Relaxed structures: SrMnCr2O8

In SrMnCr2O8, one Cr atom in 6 was replaced by V, Mo or W. All runs used one cell of 36 atoms, in which the atoms and the lattice relaxed.

SrMnCr2O8 (P-3), spin-polarized, not the ground state, relaxed in r2SCAN:
{"group": "P-3", "cell": {"a": 5.443, "c": 6.856}, "sites": [["Cr", "2d", "1/3", "2/3", 0.2299], ["Mn", "1b", 0, 0, 0.5], ["O", "2d", "1/3", "2/3", 0.994], ["O", "6g", 0.1662, 0.3332, 0.3051], ["Sr", "1a", 0, 0, 0]]}

SrMnCr2O8 (started in P-3), spin-polarized, not the ground state, relaxed in PBEsol:
{"group": "P-3m1", "cell": {"a": 5.413, "c": 6.756}, "sites": [["Cr", "2d", "1/3", "2/3", 0.7679], ["Mn", "1b", 0, 0, 0.5], ["O", "2d", "1/3", "2/3", 0.0077], ["O", "6i", 0.1646, 0.3291, 0.6916], ["Sr", "1a", 0, 0, 0]]}

SrMnCr2O8 (P-3), spin-polarized, not the ground state, relaxed in r2SCAN+rVV10:
{"group": "P-3", "cell": {"a": 5.422, "c": 6.8}, "sites": [["Cr", "2d", "1/3", "2/3", 0.7715], ["Mn", "1b", 0, 0, 0.5], ["O", "2d", "1/3", "2/3", 0.0095], ["O", "6g", 0.1658, 0.8335, 0.6951], ["Sr", "1a", 0, 0, 0]]}

V substituting for Cr in SrMnCr2O8 (P-3), 1 in 6, spin-polarized, not the ground state, relaxed in r2SCAN:
{"group": "R3", "cell": {"a": 9.429, "c": 20.419}, "sites": [["Cr", "3a", 0, 0, 0.2587], ["Cr", "3a", 0, 0, 0.9251], ["Cr", "9b", 0, 0.3349, 0.4117], ["Mn", "9b", 0.0033, 0.6674, 0.8338], ["O", "3a", 0, 0, 0.0039], ["O", "3a", 0, 0, 0.3375], ["O", "3a", 0, 0, 0.6629], ["O", "9b", 0.0001, 0.8332, 0.8996], ["O", "9b", 0.0006, 0.4989, 0.1046], ["O", "9b", 0.0022, 0.5037, 0.7643], ["O", "9b", 0.0049, 0.318, 0.6662], ["O", "9b", 0.1623, 0.6737, 0.2245], ["O", "9b", 0.1674, 0.8317, 0.7734], ["O", "9b", 0.1686, 0.6705, 0.8998], ["Sr", "9b", 0.0015, 0.6946, 0.6657], ["V", "3a", 0, 0, 0.581]]}

V substituting for Cr in SrMnCr2O8 (P-3), 1 in 6, spin-polarized, not the ground state, relaxed in PBEsol:
{"group": "R3", "cell": {"a": 9.383, "c": 20.156}, "sites": [["Cr", "3a", 0, 0, 0.5916], ["Cr", "3a", 0, 0, 0.9244], ["Cr", "9b", 0.0006, 0.3347, 0.0789], ["Mn", "9b", 0.0043, 0.6687, 0.5005], ["O", "3a", 0, 0, 0.0043], ["O", "3a", 0, 0, 0.33], ["O", "3a", 0, 0, 0.6715], ["O", "9b", 0.0003, 0.5009, 0.7727], ["O", "9b", 0.0012, 0.5052, 0.4311], ["O", "9b", 0.0034, 0.3142, 0.3323], ["O", "9b", 0.1618, 0.674, 0.89], ["O", "9b", 0.1646, 0.6667, 0.2326], ["O", "9b", 0.1658, 0.6689, 0.5653], ["O", "9b", 0.1666, 0.8296, 0.441], ["Sr", "9b", 0.0009, 0.6967, 0.3327], ["V", "3a", 0, 0, 0.247]]}

V substituting for Cr in SrMnCr2O8 (P-3), 1 in 6, spin-polarized, not the ground state, relaxed in r2SCAN+rVV10:
{"group": "R3", "cell": {"a": 9.392, "c": 20.25}, "sites": [["Cr", "3a", 0, 0, 0.5922], ["Cr", "3a", 0, 0, 0.9261], ["Cr", "9b", 0.0013, 0.3337, 0.4111], ["Mn", "9b", 0.0039, 0.6679, 0.5004], ["O", "3a", 0, 0, 0.0056], ["O", "3a", 0, 0, 0.3307], ["O", "3a", 0, 0, 0.6718], ["O", "9b", 0.0022, 0.4998, 0.7714], ["O", "9b", 0.0033, 0.5053, 0.4307], ["O", "9b", 0.0034, 0.3176, 0.3316], ["O", "9b", 0.1638, 0.6769, 0.8911], ["O", "9b", 0.1669, 0.6684, 0.2331], ["O", "9b", 0.1671, 0.8317, 0.4397], ["O", "9b", 0.1699, 0.6737, 0.5668], ["Sr", "9b", 0.0005, 0.6935, 0.3325], ["V", "3a", 0, 0, 0.2481]]}

Mo substituting for Cr in SrMnCr2O8 (P-3), 1 in 6, spin-polarized, not the ground state, relaxed in r2SCAN:
{"group": "R3", "cell": {"a": 9.525, "c": 20.487}, "sites": [["Cr", "3a", 0, 0, 0.5895], ["Cr", "3a", 0, 0, 0.9193], ["Cr", "9b", 0.0005, 0.3345, 0.7434], ["Mn", "9b", 0.0033, 0.6739, 0.4989], ["Mo", "3a", 0, 0, 0.2613], ["O", "3a", 0, 0, 0.3453], ["O", "3a", 0, 0, 0.6685], ["O", "3a", 0, 0, 0.9989], ["O", "9b", 0.0002, 0.4947, 0.4403], ["O", "9b", 0.0005, 0.5017, 0.096], ["O", "9b", 0.0018, 0.8218, 0.2358], ["O", "9b", 0.0135, 0.8426, 0.5641], ["O", "9b", 0.0227, 0.3443, 0.6648], ["O", "9b", 0.1677, 0.8322, 0.1014], ["O", "9b", 0.1707, 0.1571, 0.8943], ["Sr", "9b", 0.0316, 0.6886, 0.6667]]}

Mo substituting for Cr in SrMnCr2O8 (P-3), 1 in 6, spin-polarized, not the ground state, relaxed in PBEsol:
{"group": "R3", "cell": {"a": 9.472, "c": 20.206}, "sites": [["Cr", "3a", 0, 0, 0.5885], ["Cr", "3a", 0, 0, 0.9184], ["Cr", "9b", 0.0005, 0.3324, 0.0777], ["Mn", "9b", 0.0042, 0.6751, 0.4987], ["Mo", "3a", 0, 0, 0.2607], ["O", "3a", 0, 0, 0.3458], ["O", "3a", 0, 0, 0.6688], ["O", "3a", 0, 0, 0.9993], ["O", "9b", 0.0032, 0.821, 0.235], ["O", "9b", 0.0152, 0.8415, 0.5627], ["O", "9b", 0.0258, 0.3457, 0.6646], ["O", "9b", 0.1633, 0.8296, 0.4299], ["O", "9b", 0.1636, 0.334, 0.7753], ["O", "9b", 0.1658, 0.8296, 0.1025], ["O", "9b", 0.1724, 0.1594, 0.8931], ["Sr", "9b", 0.0348, 0.6908, 0.6667]]}

Mo substituting for Cr in SrMnCr2O8 (P-3), 1 in 6, spin-polarized, not the ground state, relaxed in r2SCAN+rVV10:
{"group": "R3", "cell": {"a": 9.489, "c": 20.313}, "sites": [["Cr", "3a", 0, 0, 0.2526], ["Cr", "3a", 0, 0, 0.9237], ["Cr", "9b", 0.0001, 0.3343, 0.0763], ["Mn", "9b", 0.0034, 0.6742, 0.8322], ["Mo", "3a", 0, 0, 0.5952], ["O", "3a", 0, 0, 0.0034], ["O", "3a", 0, 0, 0.333], ["O", "3a", 0, 0, 0.68], ["O", "9b", 0.0006, 0.8208, 0.5693], ["O", "9b", 0.0009, 0.4952, 0.7735], ["O", "9b", 0.0009, 0.5029, 0.4288], ["O", "9b", 0.013, 0.8418, 0.8979], ["O", "9b", 0.0226, 0.3458, 0.997], ["O", "9b", 0.1675, 0.832, 0.435], ["O", "9b", 0.172, 0.1562, 0.2272], ["Sr", "9b", 0.0323, 0.6874, 0]]}

W substituting for Cr in SrMnCr2O8 (P-3), 1 in 6, spin-polarized, not the ground state, relaxed in r2SCAN:
{"group": "R3", "cell": {"a": 9.534, "c": 20.486}, "sites": [["Cr", "3a", 0, 0, 0.5897], ["Cr", "3a", 0, 0, 0.9191], ["Cr", "9b", 0.0006, 0.3348, 0.7435], ["Mn", "9b", 0.004, 0.6621, 0.1654], ["O", "3a", 0, 0, 0.3458], ["O", "3a", 0, 0, 0.6688], ["O", "3a", 0, 0, 0.9987], ["O", "9b", 0.0006, 0.4948, 0.4402], ["O", "9b", 0.0007, 0.5017, 0.0957], ["O", "9b", 0.0009, 0.8205, 0.2358], ["O", "9b", 0.0138, 0.8428, 0.5643], ["O", "9b", 0.0233, 0.3458, 0.6648], ["O", "9b", 0.1674, 0.335, 0.1018], ["O", "9b", 0.1713, 0.1559, 0.8941], ["Sr", "9b", 0.0327, 0.6886, 0.6667], ["W", "3a", 0, 0, 0.261]]}

W substituting for Cr in SrMnCr2O8 (P-3), 1 in 6, spin-polarized, not the ground state, relaxed in PBEsol:
{"group": "R3", "cell": {"a": 9.481, "c": 20.208}, "sites": [["Cr", "3a", 0, 0, 0.2514], ["Cr", "3a", 0, 0, 0.9221], ["Cr", "9b", 0.0007, 0.3322, 0.4111], ["Mn", "9b", 0.0044, 0.661, 0.4984], ["O", "3a", 0, 0, 0.0024], ["O", "3a", 0, 0, 0.3323], ["O", "3a", 0, 0, 0.6799], ["O", "9b", 0.0021, 0.8196, 0.5684], ["O", "9b", 0.0156, 0.8419, 0.8962], ["O", "9b", 0.0266, 0.3474, 0.9979], ["O", "9b", 0.1632, 0.3336, 0.1087], ["O", "9b", 0.1633, 0.8298, 0.7628], ["O", "9b", 0.1658, 0.8301, 0.4363], ["O", "9b", 0.173, 0.1581, 0.2261], ["Sr", "9b", 0.0362, 0.6907, 0], ["W", "3a", 0, 0, 0.5939]]}

W substituting for Cr in SrMnCr2O8 (P-3), 1 in 6, spin-polarized, not the ground state, relaxed in r2SCAN+rVV10:
{"group": "R3", "cell": {"a": 9.498, "c": 20.309}, "sites": [["Cr", "3a", 0, 0, 0.2522], ["Cr", "3a", 0, 0, 0.9241], ["Cr", "9b", 0.0001, 0.3346, 0.0763], ["Mn", "9b", 0.0043, 0.662, 0.4987], ["O", "3a", 0, 0, 0.0038], ["O", "3a", 0, 0, 0.3327], ["O", "3a", 0, 0, 0.6805], ["O", "9b", 0.0014, 0.5031, 0.4284], ["O", "9b", 0.0016, 0.4954, 0.7735], ["O", "9b", 0.0128, 0.8419, 0.8982], ["O", "9b", 0.0232, 0.3474, 0.997], ["O", "9b", 0.1534, 0.6676, 0.236], ["O", "9b", 0.1673, 0.8325, 0.4355], ["O", "9b", 0.1729, 0.1546, 0.2269], ["Sr", "9b", 0.0334, 0.6871, 0.0001], ["W", "3a", 0, 0, 0.595]]}
